Relaxed structures: Ag3PSe4

In Ag3PSe4, a fraction x of the P atoms was replaced by As. Every composition used one cell of 16 atoms with 2 of these sites, and the atoms and the lattice relaxed.

Ag3PSe4 (Pmn21), relaxed in r2SCAN (VASP):
{"group": "Pmn2_1", "cell": {"a": 7.957, "b": 7.334, "c": 6.672}, "sites": [["Ag", "2a", 0, 0.8374, 0.9461], ["Ag", "4b", 0.2044, 0.7214, 0.5699], ["P", "2a", 0, 0.2016, 0.5393], ["Se", "2a", 0, 0.1896, 0.8723], ["Se", "2a", 0, 0.9357, 0.3774], ["Se", "4b", 0.225, 0.3631, 0.4439]]}

Ag6AsPSe8 (Pm), relaxed in PBEsol (VASP):
{"group": "Pm", "cell": {"a": 6.574, "b": 7.908, "c": 7.306, "beta": 90.06}, "sites": [["Ag", "1a", 0.9404, 0, 0.1676], ["Ag", "1b", 0.4383, 0.5, 0.8386], ["Ag", "2c", 0.0681, 0.2993, 0.7171], ["Ag", "2c", 0.569, 0.2047, 0.2798], ["As", "1a", 0.5438, 0, 0.8027], ["P", "1b", 0.0387, 0.5, 0.1969], ["Se", "1a", 0.362, 0, 0.0845], ["Se", "1a", 0.905, 0, 0.8141], ["Se", "1b", 0.3805, 0.5, 0.1871], ["Se", "1b", 0.8686, 0.5, 0.9301], ["Se", "2c", 0.444, 0.2392, 0.6283], ["Se", "2c", 0.9428, 0.2736, 0.364]]}

Ag3AsSe4 (Pmn21), relaxed in PBEsol (VASP):
{"group": "Pmn2_1", "cell": {"a": 7.968, "b": 7.352, "c": 6.611}, "sites": [["Ag", "2a", 0, 0.8346, 0.9407], ["Ag", "4b", 0.204, 0.7154, 0.5671], ["As", "2a", 0, 0.1927, 0.5419], ["Se", "2a", 0, 0.1842, 0.9025], ["Se", "2a", 0, 0.9113, 0.3617], ["Se", "4b", 0.2367, 0.3687, 0.4408]]}
